Relaxed structures: TiTaNb2C2

In TiTaNb2C2, every Ti atom was replaced by Mo, Hf or W. Each began in the structure of TiTaNb2C2, and the atoms and the lattice relaxed within its symmetry.

TiTaNb2C2 (P3m1), relaxed in r2SCAN (our DFT code):
{"group": "P3m1", "cell": {"a": 3.107, "c": 9.886}, "sites": [["C", "1b", "1/3", "2/3", 0.5026], ["C", "1b", "1/3", "2/3", 0.9961], ["Nb", "1a", 0, 0, 0.3747], ["Nb", "1c", "2/3", "1/3", 0.1221], ["Ta", "1c", "2/3", "1/3", 0.6287], ["Ti", "1a", 0, 0, 0.8757]]}

TiTaNb2C2 (P3m1), relaxed in PBEsol (our DFT code):
{"group": "P3m1", "cell": {"a": 3.084, "c": 9.818}, "sites": [["C", "1b", "1/3", "2/3", 0.5024], ["C", "1b", "1/3", "2/3", 0.9957], ["Nb", "1a", 0, 0, 0.3749], ["Nb", "1c", "2/3", "1/3", 0.122], ["Ta", "1c", "2/3", "1/3", 0.6289], ["Ti", "1a", 0, 0, 0.8761]]}

TiTaNb2C2 (P3m1), relaxed in r2SCAN+rVV10 (VASP):
{"group": "P3m1", "cell": {"a": 3.11, "c": 9.888}, "sites": [["C", "1b", "1/3", "2/3", 0.5039], ["C", "1b", "1/3", "2/3", 0.9949], ["Nb", "1a", 0, 0, 0.3742], ["Nb", "1c", "2/3", "1/3", 0.1225], ["Ta", "1c", "2/3", "1/3", 0.6296], ["Ti", "1a", 0, 0, 0.8749]]}

MoTaNb2C2 (P3m1), relaxed in r2SCAN (our DFT code):
{"group": "P3m1", "cell": {"a": 3.114, "c": 9.722}, "sites": [["C", "1b", "1/3", "2/3", 0.5055], ["C", "1b", "1/3", "2/3", 0.992], ["Mo", "1a", 0, 0, 0.8746], ["Nb", "1a", 0, 0, 0.3758], ["Nb", "1c", "2/3", "1/3", 0.1198], ["Ta", "1c", "2/3", "1/3", 0.6323]]}

MoTaNb2C2 (P3m1), relaxed in PBEsol (our DFT code):
{"group": "P3m1", "cell": {"a": 3.094, "c": 9.667}, "sites": [["C", "1b", "1/3", "2/3", 0.5048], ["C", "1b", "1/3", "2/3", 0.9923], ["Mo", "1a", 0, 0, 0.8753], ["Nb", "1a", 0, 0, 0.3759], ["Nb", "1c", "2/3", "1/3", 0.1197], ["Ta", "1c", "2/3", "1/3", 0.6321]]}

MoTaNb2C2 (P3m1), relaxed in r2SCAN+rVV10 (VASP):
{"group": "P3m1", "cell": {"a": 3.117, "c": 9.726}, "sites": [["C", "1b", "1/3", "2/3", 0.5066], ["C", "1b", "1/3", "2/3", 0.9907], ["Mo", "1a", 0, 0, 0.8739], ["Nb", "1a", 0, 0, 0.3753], ["Nb", "1c", "2/3", "1/3", 0.1204], ["Ta", "1c", "2/3", "1/3", 0.633]]}

HfTaNb2C2 (P3m1), relaxed in r2SCAN (our DFT code):
{"group": "P3m1", "cell": {"a": 3.156, "c": 10.086}, "sites": [["C", "1b", "1/3", "2/3", 0.0071], ["C", "1b", "1/3", "2/3", 0.4981], ["Hf", "1a", 0, 0, 0.8724], ["Nb", "1a", 0, 0, 0.3745], ["Nb", "1c", "2/3", "1/3", 0.1276], ["Ta", "1c", "2/3", "1/3", 0.6204]]}

HfTaNb2C2 (P3m1), relaxed in PBEsol (our DFT code):
{"group": "P3m1", "cell": {"a": 3.133, "c": 10.023}, "sites": [["C", "1b", "1/3", "2/3", 0.007], ["C", "1b", "1/3", "2/3", 0.4977], ["Hf", "1a", 0, 0, 0.8726], ["Nb", "1a", 0, 0, 0.3748], ["Nb", "1c", "2/3", "1/3", 0.128], ["Ta", "1c", "2/3", "1/3", 0.62]]}

HfTaNb2C2 (P3m1), relaxed in r2SCAN+rVV10 (VASP):
{"group": "P3m1", "cell": {"a": 3.157, "c": 10.087}, "sites": [["C", "1b", "1/3", "2/3", 0.0054], ["C", "1b", "1/3", "2/3", 0.4993], ["Hf", "1a", 0, 0, 0.8722], ["Nb", "1a", 0, 0, 0.3739], ["Nb", "1c", "2/3", "1/3", 0.1278], ["Ta", "1c", "2/3", "1/3", 0.6213]]}

WTaNb2C2 (P3m1), relaxed in r2SCAN (our DFT code):
{"group": "P3m1", "cell": {"a": 3.111, "c": 9.727}, "sites": [["C", "1b", "1/3", "2/3", 0.5057], ["C", "1b", "1/3", "2/3", 0.9917], ["Nb", "1a", 0, 0, 0.376], ["Nb", "1c", "2/3", "1/3", 0.1203], ["Ta", "1c", "2/3", "1/3", 0.6326], ["W", "1a", 0, 0, 0.8736]]}

WTaNb2C2 (P3m1), relaxed in PBEsol (our DFT code):
{"group": "P3m1", "cell": {"a": 3.093, "c": 9.677}, "sites": [["C", "1b", "1/3", "2/3", 0.5048], ["C", "1b", "1/3", "2/3", 0.9925], ["Nb", "1a", 0, 0, 0.3761], ["Nb", "1c", "2/3", "1/3", 0.1203], ["Ta", "1c", "2/3", "1/3", 0.632], ["W", "1a", 0, 0, 0.8742]]}

WTaNb2C2 (P3m1), relaxed in r2SCAN+rVV10 (VASP):
{"group": "P3m1", "cell": {"a": 3.113, "c": 9.724}, "sites": [["C", "1b", "1/3", "2/3", 0.507], ["C", "1b", "1/3", "2/3", 0.9905], ["Nb", "1a", 0, 0, 0.3755], ["Nb", "1c", "2/3", "1/3", 0.1208], ["Ta", "1c", "2/3", "1/3", 0.6336], ["W", "1a", 0, 0, 0.8726]]}

HfTaNb2C2 (P3m1), held on the lattice of TiTaNb2C2, relaxed in r2SCAN (our DFT code):
{"group": "P3m1", "cell": {"a": 3.107, "c": 9.887}, "sites": [["C", "1b", "1/3", "2/3", 0.0067], ["C", "1b", "1/3", "2/3", 0.498], ["Hf", "1a", 0, 0, 0.8706], ["Nb", "1a", 0, 0, 0.3731], ["Nb", "1c", "2/3", "1/3", 0.1291], ["Ta", "1c", "2/3", "1/3", 0.6225]]}

HfTaNb2C2 (P3m1), held on the lattice of TiTaNb2C2, relaxed in PBEsol (our DFT code):
{"group": "P3m1", "cell": {"a": 3.084, "c": 9.818}, "sites": [["C", "1b", "1/3", "2/3", 0.0066], ["C", "1b", "1/3", "2/3", 0.4977], ["Hf", "1a", 0, 0, 0.8708], ["Nb", "1a", 0, 0, 0.3732], ["Nb", "1c", "2/3", "1/3", 0.1296], ["Ta", "1c", "2/3", "1/3", 0.6222]]}

HfTaNb2C2 (P3m1), held on the lattice of TiTaNb2C2, relaxed in r2SCAN+rVV10 (VASP):
{"group": "P3m1", "cell": {"a": 3.11, "c": 9.889}, "sites": [["C", "1b", "1/3", "2/3", 0.0051], ["C", "1b", "1/3", "2/3", 0.4992], ["Hf", "1a", 0, 0, 0.8704], ["Nb", "1a", 0, 0, 0.3726], ["Nb", "1c", "2/3", "1/3", 0.1293], ["Ta", "1c", "2/3", "1/3", 0.6233]]}
